Monoclinic Al2B2N3As from first principles

This crystal was derived from Al2B2N3P (Cm; itself made from BN by substitution) by replacing P by As.

PBEsol: plane-wave DFT (VASP), gave the structure

Computing times, on virtual CPUs of a shared server
Method | k-points | One run
PBEsol (VASP) | 14×8×14 | 4.3 min on 2 CPUs
r2SCAN (VASP) | 14×8×14 | 4.4 min on 4 CPUs
One run is the wall time to compute the 8-atom cell from scratch, at fixed geometry with those k-points, plus any analysis of its bands, orbitals and charges, which differs between methods.

A machine-learned potential finds that this structure, once disturbed, distorts and gains at least 15 meV per atom. The density of states is a broadened average over interpolated bands, and can be 20% or more from the value at the Fermi level itself.

The crystal is monoclinic (Cm). Its primitive cell in POSCAR format:
Al2B2N3As
1.0
0 2.6947 0
-1.2866 0 4.8942
7.1141 -1.3473 -0.0103
B N Al As
2 3 2 1
Direct
0.397 0.3441 0.7941
0.1221 0.1157 0.2443
0.5975 0.9993 0.1951
0.3719 0.0596 0.7438
0.9168 0.5195 0.8337
0.8507 0.8179 0.7013
0.5516 0.6207 0.1032
0.1923 0.5232 0.3846

Formation energy (eV/atom): PBEsol gives −0.520
Volume per atom (Å³): PBEsol gives 11.72
Density of states at E_F (states/eV per atom): PBEsol gives 0.14

It has no band gap in PBEsol. Local-orbital LDA in the program SIESTA disagrees on the formation energy, giving −0.799 eV/atom. The machine-learned potential PET-OMat-S has no result, as its cell changes shape by over a third as it relaxes.